Y2PtSi (Amm2)

This crystal was built from Y2IrSi (Amm2) by replacing Ir by Pt.

Method
Our DFT code relaxed the cell in r2SCAN, with our DFT code's soft PAW datasets, plane waves to 500 eV, Gaussian smearing of 0.1 eV. A copy was also relaxed with the hybrid HSE06 (our DFT code).

Computing times, on virtual CPUs of a shared AMD EPYC server
Method | k-points | One run
r2SCAN (our DFT code) | 10×10×10 | 54 s on 1 CPU
mBEEF (VASP) | 10×10×10 | not given
r2SCAN+rVV10 (VASP) | 10×10×10 | not given
HSE06 (our DFT code) | 8×8×8 | 71 s on 4 CPUs
HISS (our DFT code) | 8×8×8 | 72 s on 4 CPUs
One run is the wall time to compute the 4-atom cell from scratch, at fixed geometry with those k-points, plus any analysis of its bands, orbitals and charges, which differs between methods.

The plasma energy is the unscreened one, from the bands' slopes on the Fermi surface, which was sampled on a fine grid of its own, and not on the k-mesh. It is not the plasmon's energy, which is shifted by transitions between bands. Among metals that have been measured, Drude fits to optical data mostly come within 10% of such values for simple and noble metals. They are up to about 40% lower for transition metals and their compounds, and lower still for strongly correlated ones. The mean over directions is a root mean square. Spin-orbit coupling can matter with Pt: in tests on metals with 5d elements, it lowered the plasma energy by 5% typically and 17% at most. The resistivity is only the part that phonons cause in a perfect, ordered crystal, by the Boltzmann equation with harmonic phonons and no thermal expansion. In tests, half of 74 compounds measured 1.1 to 2 times r2SCAN's value, or 1.2 to 2.1 times PBEsol's, in part from their defects. A quarter measured more, carbides often several times as much, and a few about a third less than was computed. Spin-orbit coupling is left out, and can matter with Pt: in tests with Ta, W, Re, Ir and Pt, leaving it out put the resistivity 4 to 36% low. The mean over directions is the inverse of the mean conductivity, and is near a polycrystal's value. HSE06 tends to make a metal's bands too wide and its moments too large, so a GGA is often nearer to measurement.

Structure
The crystal is orthorhombic (Amm2). Its primitive cell in POSCAR format:
Y2PtSi
1.0
4.1665 0 0
0 1.9934 5.3766
0 -1.9934 5.3766
Si Y Pt
1 2 1
Direct
0.5 0.4307 0.4307
0 0.9967 0.9967
0.5 0.7161 0.7161
0 0.2792 0.2792

Stability
At 0 K, r2SCAN finds no imaginary vibration in a supercell of 108 atoms.

Properties
Method | Formation energy (eV/atom) | Volume per atom (Å³) | Resistivity from phonons at 300 K (mean over directions), in μΩ cm | Drude plasma energy (mean over directions), in eV
r2SCAN | −1.139 | 22.33 | 53.2 | 2.83
HSE06 | −1.171 | 22.27 | n/a | n/a

It has no band gap in r2SCAN. It has none in HSE06 or HISS either.